Relaxed structures: Y5Si3

The amount of Ca in Y5Si3 was varied, by putting it in place of one Y atom (15-fold site) in cells of 32 and 16 atoms. In each cell the atoms and the lattice relaxed.

Y5Si3 (P63/mcm), relaxed in optB88-vdW (CP2K):
{"group": "P6_3/mcm", "cell": {"a": 8.439, "c": 6.372}, "sites": [["Si", "6g", 0, 0.3937, 0.75], ["Y", "4d", "1/3", "2/3", 0], ["Y", "6g", 0, 0.2435, 0.25]]}

Ca substituting for Y (15-fold site) in Y5Si3 (P63/mcm), 5% Ca, relaxed in r2SCAN (our DFT code):
{"group": "Amm2", "cell": {"a": 12.875, "b": 14.639, "c": 8.45}, "sites": [["Ca", "2b", 0.5, 0, 0.2404], ["Si", "2a", 0, 0, 0.606], ["Si", "2b", 0.5, 0, 0.611], ["Si", "4c", 0.2439, 0, 0.3951], ["Si", "4d", 0, 0.197, 0.1973], ["Si", "4e", 0.5, 0.2011, 0.1957], ["Si", "8f", 0.25, 0.1973, 0.8029], ["Y", "2a", 0, 0, 0.2449], ["Y", "4c", 0.2494, 0, 0.7568], ["Y", "4d", 0, 0.1213, 0.8782], ["Y", "4e", 0.5, 0.1226, 0.8798], ["Y", "8f", 0.1244, 0.1677, 0.5004], ["Y", "8f", 0.249, 0.1217, 0.1212], ["Y", "8f", 0.3748, 0.1642, 0.4984]]}

Ca substituting for Y (15-fold site) in Y5Si3 (P63/mcm), 5% Ca, relaxed in PBEsol (our DFT code):
{"group": "Amm2", "cell": {"a": 12.637, "b": 14.508, "c": 8.374}, "sites": [["Ca", "2b", 0.5, 0, 0.2414], ["Si", "2a", 0, 0, 0.6047], ["Si", "2b", 0.5, 0, 0.6116], ["Si", "4c", 0.2428, 0, 0.3956], ["Si", "4d", 0, 0.1972, 0.1977], ["Si", "4e", 0.5, 0.2014, 0.1959], ["Si", "8f", 0.2505, 0.1975, 0.8027], ["Y", "2a", 0, 0, 0.245], ["Y", "4c", 0.2491, 0, 0.7558], ["Y", "4d", 0, 0.1214, 0.8778], ["Y", "4e", 0.5, 0.1235, 0.8791], ["Y", "8f", 0.1244, 0.1682, 0.5007], ["Y", "8f", 0.2487, 0.1222, 0.1217], ["Y", "8f", 0.3747, 0.1637, 0.4983]]}

Ca substituting for Y (15-fold site) in Y5Si3 (P63/mcm), 5% Ca, relaxed in HSE06 (our DFT code):
{"group": "Amm2", "cell": {"a": 12.844, "b": 14.607, "c": 8.431}, "sites": [["Ca", "2b", 0.5, 0, 0.2397], ["Si", "2a", 0, 0, 0.6052], ["Si", "2b", 0.5, 0, 0.6105], ["Si", "4c", 0.2436, 0, 0.3959], ["Si", "4d", 0, 0.1974, 0.1977], ["Si", "4e", 0.5, 0.2018, 0.196], ["Si", "8f", 0.2499, 0.1978, 0.8025], ["Y", "2a", 0, 0, 0.2443], ["Y", "4c", 0.2496, 0, 0.7575], ["Y", "4d", 0, 0.121, 0.8785], ["Y", "4e", 0.5, 0.122, 0.8805], ["Y", "8f", 0.1242, 0.1677, 0.5004], ["Y", "8f", 0.2491, 0.1212, 0.1207], ["Y", "8f", 0.3748, 0.1642, 0.4984]]}

Ca substituting for Y (15-fold site) in Y5Si3 (P63/mcm), 5% Ca, relaxed in optB88-vdW (CP2K):
{"group": "Amm2", "cell": {"a": 12.808, "b": 14.614, "c": 8.438}, "sites": [["Ca", "2a", 0, 0, 0.2416], ["Si", "2a", 0, 0, 0.6115], ["Si", "2b", 0.5, 0, 0.6062], ["Si", "4c", 0.2559, 0, 0.3946], ["Si", "4d", 0, 0.2006, 0.1956], ["Si", "4e", 0.5, 0.1969, 0.1972], ["Si", "8f", 0.25, 0.1971, 0.803], ["Y", "2b", 0.5, 0, 0.245], ["Y", "4c", 0.2508, 0, 0.7563], ["Y", "4d", 0, 0.1231, 0.8792], ["Y", "4e", 0.5, 0.1214, 0.8781], ["Y", "8f", 0.1253, 0.1643, 0.4985], ["Y", "8f", 0.2511, 0.1219, 0.1214], ["Y", "8f", 0.3755, 0.1678, 0.5005]]}

Ca substituting for Y (15-fold site) in Y5Si3 (P63/mcm), 10% Ca, relaxed in r2SCAN (our DFT code):
16
Lattice="0 0 -6.4741 4.2245 -7.3187 0 -4.2245 -7.3187 0" pbc="T T T"
Y -0.01 -9.736 -6.468
Y -0.01 -4.901 -6.468
Y -1.018 -12.845 -4.856
Si 1.655 -11.694 -4.856
Ca -2.178 -7.319 -4.856
Si 0.939 -7.319 -4.856
Si 1.655 -2.944 -4.856
Y -1.018 -1.792 -4.856
Y -0.01 -9.736 -3.243
Y -0.01 -4.901 -3.243
Y 1.02 -12.853 -1.619
Si -1.665 -11.743 -1.619
Si -0.874 -7.319 -1.619
Y 2.17 -7.319 -1.619
Si -1.665 -2.894 -1.619
Y 1.02 -1.784 -1.619

Ca substituting for Y (15-fold site) in Y5Si3 (P63/mcm), 10% Ca, relaxed in PBEsol (our DFT code):
16
Lattice="0 0 -6.3484 4.1885 -7.2571 0 -4.1885 -7.2571 0" pbc="T T T"
Y -0.009 -9.655 -6.345
Y -0.009 -4.859 -6.345
Y -1.017 -12.726 -4.761
Si 1.643 -11.595 -4.761
Ca -2.151 -7.257 -4.761
Si 0.933 -7.257 -4.761
Si 1.643 -2.919 -4.761
Y -1.017 -1.789 -4.761
Y -0.009 -9.655 -3.178
Y -0.009 -4.859 -3.178
Y 1.018 -12.733 -1.587
Si -1.651 -11.645 -1.587
Si -0.866 -7.257 -1.587
Y 2.135 -7.257 -1.587
Si -1.651 -2.869 -1.587
Y 1.018 -1.782 -1.587

Ca substituting for Y (15-fold site) in Y5Si3 (P63/mcm), 10% Ca, relaxed in HSE06 (our DFT code):
16
Lattice="0 0 -6.4611 4.2141 -7.3027 0 -4.2141 -7.3027 0" pbc="T T T"
Y -0.011 -9.715 -6.454
Y -0.011 -4.891 -6.454
Y -1.009 -12.829 -4.846
Si 1.654 -11.657 -4.846
Ca -2.181 -7.303 -4.846
Si 0.931 -7.303 -4.846
Si 1.654 -2.949 -4.846
Y -1.009 -1.776 -4.846
Y -0.011 -9.715 -3.237
Y -0.011 -4.891 -3.237
Y 1.011 -12.836 -1.615
Si -1.666 -11.708 -1.615
Si -0.862 -7.303 -1.615
Y 2.176 -7.303 -1.615
Si -1.666 -2.898 -1.615
Y 1.011 -1.769 -1.615

Ca substituting for Y (15-fold site) in Y5Si3 (P63/mcm), 10% Ca, relaxed in optB88-vdW (CP2K):
16
Lattice="0 0 -6.4359 4.2192 -7.3061 0 -4.2192 -7.3061 0" pbc="T T T"
Y -0.009 -9.721 -6.433
Y -0.009 -4.891 -6.433
Y -1.021 -12.817 -4.827
Si 1.652 -11.681 -4.827
Ca -2.167 -7.306 -4.827
Si 0.942 -7.306 -4.827
Si 1.652 -2.931 -4.827
Y -1.021 -1.795 -4.827
Y -0.009 -9.721 -3.221
Y -0.009 -4.891 -3.221
Y 1.021 -12.825 -1.609
Si -1.662 -11.729 -1.609
Si -0.88 -7.306 -1.609
Y 2.162 -7.306 -1.609
Si -1.662 -2.883 -1.609
Y 1.021 -1.787 -1.609
